Relaxed structures: HfZrN

The amount of C in HfZrN was varied, by putting it in place of one N atom in cells of 24 and 12 atoms. In each cell the atoms and the lattice relaxed.

C substituting for N in HfZrN (Pmn21), 12.5% C, relaxed in PBE:
24
Lattice="0 5.4019 5.3869 0 -5.4058 5.3907 6.5912 -0.0019 5.3888" pbc="T T T"
Zr 0 0.247 1.584
Hf 0 -2.968 3.79
Hf 0 2.45 3.8
Zr 1.671 -0.253 4.278
C 0 -1.381 5.396
N 3.302 -1.384 5.395
N 0 4.02 5.395
Hf 1.673 -2.45 6.492
Hf 4.948 -2.452 6.493
Hf 1.643 2.952 6.491
Zr 0 0.255 6.984
Zr 3.306 0.25 6.973
N 1.633 -4.024 8.09
N 4.924 -4.023 8.094
N 1.667 1.381 8.092
N 4.958 1.379 8.088
Hf 3.283 -2.96 9.185
Hf 3.308 2.444 9.183
Zr 1.643 -0.255 9.669
Zr 4.92 -0.255 9.667
Zr 4.948 5.149 9.667
N 3.29 -1.386 10.784
Hf 4.918 -2.452 11.88
Zr 3.285 0.248 12.362

C substituting for N in HfZrN (Pmn21), 25% C, relaxed in PBE:
12
Lattice="-3.3077 0.0016 -5.3997 3.3077 0.0016 -5.3997 3.3077 -5.4107 0.0016" pbc="T T T"
Hf 1.633 -2.451 -9.697
Zr 3.308 -5.162 -9.207
N 1.681 -4.023 -8.091
Hf 0 -2.963 -7.005
Hf 3.308 -2.957 -6.995
Zr -1.677 -0.248 -6.509
Zr 1.677 -0.248 -6.509
C 0 -1.377 -5.393
N 3.308 -1.384 -5.394
Hf 1.675 -2.452 -4.297
Zr 3.308 -5.152 -3.799
N 1.627 -4.024 -2.691
